Relaxed structures: MgCd7Se4Te4

One point defect at a time was put into MgCd7Se4Te4: Se vacancy (site 1 of 4); Se-on-Te antisite (site 1 of 4). The perfect cell has 48 atoms. Its lattice was held, and the atoms relaxed.

MgCd7Se4Te4 (P3m1), relaxed in r2SCAN (VASP):
{"group": "P3m1", "cell": {"a": 4.476, "c": 29.208}, "sites": [["Cd", "1b", "1/3", "2/3", 0.1335], ["Cd", "1b", "1/3", "2/3", 0.362], ["Cd", "1b", "1/3", "2/3", 0.6144], ["Cd", "1b", "1/3", "2/3", 0.8814], ["Cd", "1c", "2/3", "1/3", 0.0153], ["Cd", "1c", "2/3", "1/3", 0.4962], ["Cd", "1c", "2/3", "1/3", 0.7479], ["Mg", "1c", "2/3", "1/3", 0.2485], ["Se", "1b", "1/3", "2/3", 0.0422], ["Se", "1b", "1/3", "2/3", 0.2709], ["Se", "1b", "1/3", "2/3", 0.5233], ["Se", "1c", "2/3", "1/3", 0.1605], ["Te", "1b", "1/3", "2/3", 0.7844], ["Te", "1c", "2/3", "1/3", 0.3988], ["Te", "1c", "2/3", "1/3", 0.6509], ["Te", "1c", "2/3", "1/3", 0.9179]]}

MgCd7Se4Te4 (P3m1), relaxed in PBEsol (VASP):
{"group": "P3m1", "cell": {"a": 4.441, "c": 28.938}, "sites": [["Cd", "1b", "1/3", "2/3", 0.2521], ["Cd", "1b", "1/3", "2/3", 0.5034], ["Cd", "1b", "1/3", "2/3", 0.9851], ["Cd", "1c", "2/3", "1/3", 0.1189], ["Cd", "1c", "2/3", "1/3", 0.3853], ["Cd", "1c", "2/3", "1/3", 0.6375], ["Cd", "1c", "2/3", "1/3", 0.8668], ["Mg", "1b", "1/3", "2/3", 0.7511], ["Se", "1b", "1/3", "2/3", 0.84], ["Se", "1c", "2/3", "1/3", 0.4765], ["Se", "1c", "2/3", "1/3", 0.7286], ["Se", "1c", "2/3", "1/3", 0.9583], ["Te", "1b", "1/3", "2/3", 0.0825], ["Te", "1b", "1/3", "2/3", 0.349], ["Te", "1b", "1/3", "2/3", 0.6008], ["Te", "1c", "2/3", "1/3", 0.2157]]}

A neutral Se vacancy (site 1 of 4) in MgCd7Se4Te4 (P3m1), 48-atom cell, relaxed in r2SCAN (VASP):
{"group": "P31m", "cell": {"a": 7.752, "c": 29.208}, "sites": [["Cd", "1a", 0, 0, 0.1342], ["Cd", "1a", 0, 0, 0.3649], ["Cd", "1a", 0, 0, 0.5789], ["Cd", "1a", 0, 0, 0.8814], ["Cd", "2b", "1/3", "2/3", 0.1343], ["Cd", "2b", "1/3", "2/3", 0.3703], ["Cd", "2b", "1/3", "2/3", 0.6188], ["Cd", "2b", "1/3", "2/3", 0.8747], ["Cd", "3c", 0, 0.6656, 0.0133], ["Cd", "3c", 0, 0.6772, 0.7408], ["Cd", "3c", 0, 0.6847, 0.5054], ["Mg", "3c", 0, 0.6645, 0.2521], ["Se", "1a", 0, 0, 0.0419], ["Se", "1a", 0, 0, 0.2743], ["Se", "2b", "1/3", "2/3", 0.0424], ["Se", "2b", "1/3", "2/3", 0.2779], ["Se", "2b", "1/3", "2/3", 0.5263], ["Se", "3c", 0, 0.6662, 0.1633], ["Te", "1a", 0, 0, 0.7838], ["Te", "2b", "1/3", "2/3", 0.7767], ["Te", "3c", 0, 0.6616, 0.915], ["Te", "3c", 0, 0.6738, 0.4068], ["Te", "3c", 0, 0.6967, 0.643]]}

A neutral Se vacancy (site 1 of 4) in MgCd7Se4Te4 (P3m1), 48-atom cell, relaxed in PBEsol (VASP):
{"group": "P31m", "cell": {"a": 7.693, "c": 28.938}, "sites": [["Cd", "1a", 0, 0, 0.1338], ["Cd", "1a", 0, 0, 0.3654], ["Cd", "1a", 0, 0, 0.5781], ["Cd", "1a", 0, 0, 0.8815], ["Cd", "2b", "1/3", "2/3", 0.1339], ["Cd", "2b", "1/3", "2/3", 0.3718], ["Cd", "2b", "1/3", "2/3", 0.6188], ["Cd", "2b", "1/3", "2/3", 0.8737], ["Cd", "3c", 0, 0.6655, 0.0127], ["Cd", "3c", 0, 0.6786, 0.7404], ["Cd", "3c", 0, 0.6881, 0.5066], ["Mg", "3c", 0, 0.6639, 0.2528], ["Se", "1a", 0, 0, 0.0412], ["Se", "1a", 0, 0, 0.2747], ["Se", "2b", "1/3", "2/3", 0.0418], ["Se", "2b", "1/3", "2/3", 0.2793], ["Se", "2b", "1/3", "2/3", 0.5265], ["Se", "3c", 0, 0.6662, 0.1628], ["Te", "1a", 0, 0, 0.7839], ["Te", "2b", "1/3", "2/3", 0.7756], ["Te", "3c", 0, 0.6607, 0.9143], ["Te", "3c", 0, 0.6748, 0.4079], ["Te", "3c", 0, 0.6989, 0.6424]]}

A neutral Se-on-Te antisite (site 1 of 4) in MgCd7Se4Te4 (P3m1), 48-atom cell, relaxed in r2SCAN (VASP):
{"group": "P31m", "cell": {"a": 7.752, "c": 29.208}, "sites": [["Cd", "1a", 0, 0, 0.133], ["Cd", "1a", 0, 0, 0.3626], ["Cd", "1a", 0, 0, 0.6142], ["Cd", "1a", 0, 0, 0.8758], ["Cd", "2b", "1/3", "2/3", 0.1322], ["Cd", "2b", "1/3", "2/3", 0.3623], ["Cd", "2b", "1/3", "2/3", 0.6169], ["Cd", "2b", "1/3", "2/3", 0.8808], ["Cd", "3c", 0, 0.665, 0.4972], ["Cd", "3c", 0, 0.668, 0.0136], ["Cd", "3c", 0, 0.6813, 0.7503], ["Mg", "3c", 0, 0.6666, 0.2482], ["Se", "1a", 0, 0, 0.0416], ["Se", "1a", 0, 0, 0.2712], ["Se", "1a", 0, 0, 0.5234], ["Se", "1a", 0, 0, 0.7839], ["Se", "2b", "1/3", "2/3", 0.0407], ["Se", "2b", "1/3", "2/3", 0.2711], ["Se", "2b", "1/3", "2/3", 0.5253], ["Se", "3c", 0, 0.6662, 0.1599], ["Te", "2b", "1/3", "2/3", 0.7839], ["Te", "3c", 0, 0.6662, 0.3996], ["Te", "3c", 0, 0.6697, 0.6529], ["Te", "3c", 0, 0.6707, 0.916]]}

A neutral Se-on-Te antisite (site 1 of 4) in MgCd7Se4Te4 (P3m1), 48-atom cell, relaxed in PBEsol (VASP):
{"group": "P31m", "cell": {"a": 7.693, "c": 28.938}, "sites": [["Cd", "1a", 0, 0, 0.1328], ["Cd", "1a", 0, 0, 0.3631], ["Cd", "1a", 0, 0, 0.6143], ["Cd", "1a", 0, 0, 0.8756], ["Cd", "2b", "1/3", "2/3", 0.1319], ["Cd", "2b", "1/3", "2/3", 0.3628], ["Cd", "2b", "1/3", "2/3", 0.6172], ["Cd", "2b", "1/3", "2/3", 0.8806], ["Cd", "3c", 0, 0.6649, 0.4975], ["Cd", "3c", 0, 0.668, 0.0133], ["Cd", "3c", 0, 0.6811, 0.7502], ["Mg", "3c", 0, 0.6666, 0.2486], ["Se", "1a", 0, 0, 0.0412], ["Se", "1a", 0, 0, 0.2717], ["Se", "1a", 0, 0, 0.5234], ["Se", "1a", 0, 0, 0.7837], ["Se", "2b", "1/3", "2/3", 0.0402], ["Se", "2b", "1/3", "2/3", 0.2715], ["Se", "2b", "1/3", "2/3", 0.5255], ["Se", "3c", 0, 0.6662, 0.1594], ["Te", "2b", "1/3", "2/3", 0.7837], ["Te", "3c", 0, 0.6662, 0.3999], ["Te", "3c", 0, 0.6698, 0.6529], ["Te", "3c", 0, 0.6707, 0.9156]]}
